Relaxed structures: Sc2Pd3Al

One point defect at a time was put into Sc2Pd3Al: Sc-on-Pd antisite (next to 3 Al, 6 Pd and 5 Sc); Pd vacancy (next to 1 Al, 6 Pd and 7 Sc); Al-on-Pd antisite (next to 1 Al, 6 Pd and 7 Sc). The perfect cell has 48 atoms. Its lattice was held, and the atoms relaxed.

A neutral Sc-on-Pd antisite (next to 3 Al, 6 Pd and 5 Sc) in Sc2Pd3Al (P-3m1), 48-atom cell, relaxed in r2SCAN:
{"group": "P3m1", "cell": {"a": 9.091, "c": 11.131}, "sites": [["Al", "1b", "1/3", "2/3", 0.6656], ["Al", "1c", "2/3", "1/3", 0.3342], ["Al", "3d", 0.1747, 0.3495, 0.3401], ["Al", "3d", 0.3365, 0.1683, 0.6642], ["Pd", "1a", 0, 0, 0.7525], ["Pd", "1b", "1/3", "2/3", 0.4245], ["Pd", "1b", "1/3", "2/3", 0.9195], ["Pd", "1c", "2/3", "1/3", 0.0799], ["Pd", "1c", "2/3", "1/3", 0.5704], ["Pd", "3d", 0.0014, 0.5007, 0.742], ["Pd", "3d", 0.1619, 0.3237, 0.0979], ["Pd", "3d", 0.1711, 0.3421, 0.5809], ["Pd", "3d", 0.3183, 0.1592, 0.4187], ["Pd", "3d", 0.3369, 0.1684, 0.9038], ["Pd", "3d", 0.5002, 0.0005, 0.2533], ["Sc", "1a", 0, 0, 0.2686], ["Sc", "1a", 0, 0, 0.52], ["Sc", "1a", 0, 0, 0.994], ["Sc", "1b", "1/3", "2/3", 0.1745], ["Sc", "1c", "2/3", "1/3", 0.8189], ["Sc", "3d", 0.0016, 0.5008, 0.9974], ["Sc", "3d", 0.1681, 0.3363, 0.824], ["Sc", "3d", 0.3454, 0.1727, 0.1719], ["Sc", "3d", 0.5023, 0.0046, 0.4983]]}

A neutral Sc-on-Pd antisite (next to 3 Al, 6 Pd and 5 Sc) in Sc2Pd3Al (P-3m1), 48-atom cell, relaxed in PBEsol:
{"group": "P3m1", "cell": {"a": 9.028, "c": 11.057}, "sites": [["Al", "1b", "1/3", "2/3", 0.6665], ["Al", "1c", "2/3", "1/3", 0.3339], ["Al", "3d", 0.1744, 0.3489, 0.3405], ["Al", "3d", 0.3356, 0.1678, 0.6637], ["Pd", "1a", 0, 0, 0.7499], ["Pd", "1b", "1/3", "2/3", 0.4255], ["Pd", "1b", "1/3", "2/3", 0.919], ["Pd", "1c", "2/3", "1/3", 0.078], ["Pd", "1c", "2/3", "1/3", 0.5716], ["Pd", "3d", 0.0013, 0.5007, 0.743], ["Pd", "3d", 0.1628, 0.3256, 0.0968], ["Pd", "3d", 0.1704, 0.3408, 0.5819], ["Pd", "3d", 0.3215, 0.1608, 0.418], ["Pd", "3d", 0.3367, 0.1683, 0.9048], ["Pd", "3d", 0.5002, 0.0005, 0.2537], ["Sc", "1a", 0, 0, 0.2659], ["Sc", "1a", 0, 0, 0.5159], ["Sc", "1a", 0, 0, 0.9936], ["Sc", "1b", "1/3", "2/3", 0.1746], ["Sc", "1c", "2/3", "1/3", 0.8195], ["Sc", "3d", 0.0018, 0.5009, 0.9978], ["Sc", "3d", 0.1678, 0.3357, 0.8255], ["Sc", "3d", 0.3451, 0.1725, 0.1707], ["Sc", "3d", 0.5021, 0.0043, 0.499]]}

A neutral Pd vacancy (next to 1 Al, 6 Pd and 7 Sc) in Sc2Pd3Al (P-3m1), 48-atom cell, relaxed in r2SCAN:
{"group": "P3m1", "cell": {"a": 9.091, "c": 11.131}, "sites": [["Al", "1a", 0, 0, 0.6655], ["Al", "1b", "1/3", "2/3", 0.3345], ["Al", "3d", 0.3335, 0.1668, 0.336], ["Al", "3d", 0.5007, 0.0013, 0.665], ["Pd", "1a", 0, 0, 0.4235], ["Pd", "1b", "1/3", "2/3", 0.0859], ["Pd", "1b", "1/3", "2/3", 0.5798], ["Pd", "1c", "2/3", "1/3", 0.2524], ["Pd", "1c", "2/3", "1/3", 0.7449], ["Pd", "3d", 0.0002, 0.5001, 0.9092], ["Pd", "3d", 0.001, 0.5005, 0.4216], ["Pd", "3d", 0.1673, 0.3347, 0.7446], ["Pd", "3d", 0.1674, 0.3347, 0.2561], ["Pd", "3d", 0.3341, 0.1671, 0.0923], ["Pd", "3d", 0.336, 0.168, 0.5774], ["Sc", "1a", 0, 0, 0.1786], ["Sc", "1b", "1/3", "2/3", 0.8256], ["Sc", "1c", "2/3", "1/3", 0.4987], ["Sc", "1c", "2/3", "1/3", 0.9967], ["Sc", "3d", 0.0015, 0.5007, 0.1754], ["Sc", "3d", 0.1635, 0.3271, 0.9996], ["Sc", "3d", 0.1667, 0.3334, 0.5004], ["Sc", "3d", 0.3263, 0.1632, 0.8237]]}

A neutral Pd vacancy (next to 1 Al, 6 Pd and 7 Sc) in Sc2Pd3Al (P-3m1), 48-atom cell, relaxed in PBEsol:
{"group": "P3m1", "cell": {"a": 9.028, "c": 11.057}, "sites": [["Al", "1a", 0, 0, 0.6654], ["Al", "1b", "1/3", "2/3", 0.3343], ["Al", "3d", 0.3335, 0.1668, 0.3364], ["Al", "3d", 0.5007, 0.0015, 0.6651], ["Pd", "1a", 0, 0, 0.4222], ["Pd", "1b", "1/3", "2/3", 0.085], ["Pd", "1b", "1/3", "2/3", 0.5796], ["Pd", "1c", "2/3", "1/3", 0.2533], ["Pd", "1c", "2/3", "1/3", 0.7458], ["Pd", "3d", 0.0004, 0.5002, 0.9095], ["Pd", "3d", 0.0008, 0.5004, 0.4209], ["Pd", "3d", 0.1671, 0.3341, 0.2553], ["Pd", "3d", 0.1678, 0.3356, 0.744], ["Pd", "3d", 0.3352, 0.1676, 0.5788], ["Pd", "3d", 0.3355, 0.1678, 0.0927], ["Sc", "1a", 0, 0, 0.1767], ["Sc", "1b", "1/3", "2/3", 0.8264], ["Sc", "1c", "2/3", "1/3", 0.4994], ["Sc", "1c", "2/3", "1/3", 0.997], ["Sc", "3d", 0.0018, 0.5009, 0.1742], ["Sc", "3d", 0.1632, 0.3264, 0.9994], ["Sc", "3d", 0.1667, 0.3334, 0.5001], ["Sc", "3d", 0.3256, 0.1628, 0.8253]]}

A neutral Al-on-Pd antisite (next to 1 Al, 6 Pd and 7 Sc) in Sc2Pd3Al (P-3m1), 48-atom cell, relaxed in r2SCAN:
{"group": "P3m1", "cell": {"a": 9.091, "c": 11.131}, "sites": [["Al", "1a", 0, 0, 0.6594], ["Al", "1a", 0, 0, 0.9089], ["Al", "1b", "1/3", "2/3", 0.3384], ["Al", "3d", 0.0003, 0.5002, 0.6638], ["Al", "3d", 0.3321, 0.166, 0.3344], ["Pd", "1a", 0, 0, 0.4208], ["Pd", "1b", "1/3", "2/3", 0.1006], ["Pd", "1b", "1/3", "2/3", 0.5815], ["Pd", "1c", "2/3", "1/3", 0.25], ["Pd", "1c", "2/3", "1/3", 0.7396], ["Pd", "3d", 0.0001, 0.5, 0.9071], ["Pd", "3d", 0.0006, 0.5003, 0.4226], ["Pd", "3d", 0.1614, 0.3228, 0.7493], ["Pd", "3d", 0.1674, 0.3348, 0.2591], ["Pd", "3d", 0.3268, 0.1634, 0.0855], ["Pd", "3d", 0.3354, 0.1677, 0.5755], ["Sc", "1a", 0, 0, 0.1768], ["Sc", "1b", "1/3", "2/3", 0.8222], ["Sc", "1c", "2/3", "1/3", 0.4957], ["Sc", "1c", "2/3", "1/3", 0.9996], ["Sc", "3d", 0.167, 0.3339, 0.5023], ["Sc", "3d", 0.1711, 0.3423, 0.0023], ["Sc", "3d", 0.3395, 0.1698, 0.8225], ["Sc", "3d", 0.501, 0.002, 0.1777]]}

A neutral Al-on-Pd antisite (next to 1 Al, 6 Pd and 7 Sc) in Sc2Pd3Al (P-3m1), 48-atom cell, relaxed in PBEsol:
{"group": "P3m1", "cell": {"a": 9.028, "c": 11.057}, "sites": [["Al", "1a", 0, 0, 0.6589], ["Al", "1a", 0, 0, 0.9099], ["Al", "1b", "1/3", "2/3", 0.3389], ["Al", "3d", 0.0005, 0.5002, 0.6638], ["Al", "3d", 0.3323, 0.1661, 0.3344], ["Pd", "1a", 0, 0, 0.4201], ["Pd", "1b", "1/3", "2/3", 0.1006], ["Pd", "1b", "1/3", "2/3", 0.5826], ["Pd", "1c", "2/3", "1/3", 0.25], ["Pd", "1c", "2/3", "1/3", 0.74], ["Pd", "3d", 0.0005, 0.5002, 0.4218], ["Pd", "3d", 0.1622, 0.3243, 0.749], ["Pd", "3d", 0.1674, 0.3349, 0.2586], ["Pd", "3d", 0.3272, 0.1636, 0.0853], ["Pd", "3d", 0.3354, 0.1677, 0.5761], ["Pd", "3d", 0.5002, 0.0004, 0.9077], ["Sc", "1a", 0, 0, 0.1763], ["Sc", "1b", "1/3", "2/3", 0.8242], ["Sc", "1c", "2/3", "1/3", 0.496], ["Sc", "1c", "2/3", "1/3", 0.9994], ["Sc", "3d", 0.167, 0.334, 0.5021], ["Sc", "3d", 0.1712, 0.3424, 0.0024], ["Sc", "3d", 0.3392, 0.1696, 0.8233], ["Sc", "3d", 0.501, 0.002, 0.1765]]}
